ZrW3O8 (Cm)

This crystal was built from TiO2 (C2/m) by replacing 25% of the Ti by Zr in an ordered pattern, then replacing Ti by W.

Structure relaxed by r2SCAN in the program VASP. Relaxed separately: the machine-learned potential MACE-MPA-0.

Computing times, on virtual CPUs of a shared Intel Xeon server
Method | k-points | One run
r2SCAN (VASP) | 9×9×5 | not given
r2SCAN (GPAW) | 9×9×5 | 27 min on 8 CPUs
TASK (VASP) | 9×9×5 | not given
HSE06 (VASP) | 5×5×3 | not given
MACE-MPA-0 | n/a | under 1 s on 1 CPU
One run is the wall time to compute the 12-atom cell from scratch, at fixed geometry with those k-points, plus any analysis of its bands, orbitals and charges, which differs between methods.

The density of states is a broadened average over interpolated bands, and can be 20% or more from the value at the Fermi level itself.

Monoclinic, Cm (No. 8), with a = 12.360 Å, b = 4.043 Å, c = 6.578 Å, β = 109.6°
O 2a (0.0575, 0, 0.832), 2a (0.9291, 0, 0.124), 2a (0.1552, 0, 0.526), 2a (0.8445, 0, 0.491), 2a (0.2888, 0, 0.194), 2a (0.7216, 0, 0.830), 2a (0.3859, 0, 0.810), 2a (0.6144, 0, 0.159)
Zr 2a (0.1081, 0, 0.214)
W 2a (0.8963, 0, 0.798), 2a (0.2135, 0, 0.832), 2a (0.7850, 0, 0.191)

Formation energy (eV/atom): r2SCAN gives −2.200
Volume per atom (Å³): r2SCAN gives 12.90, MACE-MPA-0 gives 14.78
Bulk modulus (GPa): MACE-MPA-0 gives 130
Density of states within 0.4 eV of E_F (states/eV per atom): r2SCAN gives 0.34

It has no band gap in r2SCAN, and the states at the Fermi level are mainly W d.

At 0 K, MACE-MPA-0 finds it unstable, with imaginary vibration in a supercell of 48 atoms (down to 155i cm⁻¹).